Monoclinic TiIrNi2Si4 from first principles

TiIrNi2Si4 was built from TiIrPd2Si4 (Pm; itself made from TiSi by substitution) by replacing Pd by Ni.

The geometry is from PBEsol (VASP, 450 eV cutoff) under symmetry constraints. Values from the machine-learned potential SevenNet-l3i5 follow a separate relaxation.

Computing times, on virtual CPUs of a shared server
Method | k-points | One run
PBEsol (VASP) | 8×10×7 | 3 min on 2 CPUs
SevenNet-l3i5 | n/a | under 1 s on 1 CPU
One run is the wall time to compute the 8-atom cell from scratch, at fixed geometry with those k-points, plus any analysis of its bands, orbitals and charges, which differs between methods.

The density of states is a broadened average over interpolated bands, and can be 20% or more from the value at the Fermi level itself. The properties listed below are for a state with no moment on Ni.

data_TiIrNi2Si4
_symmetry_space_group_name_H-M 'Pm'
_symmetry_Int_Tables_number 6
_cell_length_a 5.06
_cell_length_b 3.746
_cell_length_c 5.846
_cell_angle_alpha 90
_cell_angle_beta 113.53
_cell_angle_gamma 90
loop_
_atom_site_label
_atom_site_fract_x
_atom_site_fract_y
_atom_site_fract_z
Si1 0.2258 0.5 0.3913
Si2 0.7297 0 0.6186
Si3 0.4137 0 0.1068
Si4 0.5937 0.5 0.8719
Ti1 0.0787 0.5 0.8648
Ni1 0.2856 0 0.6591
Ni2 0.9783 0 0.1687
Ir1 0.6945 0.5 0.3189

Formation energy (eV/atom): PBEsol gives −0.539, SevenNet-l3i5 gives −0.494
Volume per atom (Å³): PBEsol gives 12.70, SevenNet-l3i5 gives 12.93
Bulk modulus (GPa): SevenNet-l3i5 gives 153
Density of states at E_F (states/eV per atom): PBEsol gives 0.30

It has no band gap in PBEsol.

At 0 K, SevenNet-l3i5 finds it unstable, with imaginary vibration in a supercell of 64 atoms (down to 37i cm⁻¹).